Crystal record: Zr3Mo3CN5 (P3m1)

This crystal was modelled from Ti3Mo3CN5 (P3m1; itself made from TiN by substitution) by replacing Ti by Zr.

Structure relaxed by PBE in the program VASP. Relaxed separately: the machine-learned potential MACE-MPA-0.

Computing times, on virtual CPUs of a shared server
Method | k-points | One run
PBE (VASP) | 11×11×2 | 2.9 min on 2 CPUs
MACE-MPA-0 | n/a | under 1 s on 1 CPU
One run is the wall time to compute the 12-atom cell from scratch, at fixed geometry with those k-points, plus any analysis of its bands, orbitals and charges, which differs between methods.

A machine-learned potential finds that this structure, once disturbed, distorts and gains at least 30 meV per atom. The formation energy's elemental references include diamond-cubic C. The density of states is a broadened average over interpolated bands, and can be 20% or more from the value at the Fermi level itself.

data_Zr3Mo3CN5
_symmetry_space_group_name_H-M 'P3m1'
_symmetry_Int_Tables_number 156
_cell_length_a 3.171
_cell_length_b 3.171
_cell_length_c 15.445
_cell_angle_alpha 90
_cell_angle_beta 90
_cell_angle_gamma 120
loop_
_atom_site_label
_atom_site_fract_x
_atom_site_fract_y
_atom_site_fract_z
C1 0.6667 0.3333 0.0915
N1 0 0 0.2553
N2 0.3333 0.6667 0.4097
N3 0.6667 0.3333 0.5824
N4 0 0 0.7537
N5 0.3333 0.6667 0.9138
Zr1 0 0 0.0035
Zr2 0 0 0.4925
Zr3 0.3333 0.6667 0.6704
Mo1 0.3333 0.6667 0.163
Mo2 0.6667 0.3333 0.3323
Mo3 0.6667 0.3333 0.8319

Method | Formation energy (eV/atom) | Volume per atom (Å³) | Density of states within 0.4 eV of E_F (states/eV per atom)
PBE | −0.854 | 11.21 | 0.54
MACE-MPA-0 | −0.867 | 11.44 | n/a

It has no band gap in PBE, and the states at the Fermi level are mainly Mo d.

At 0 K, MACE-MPA-0 finds it unstable, with imaginary vibration at the zone centre (down to 113i cm⁻¹).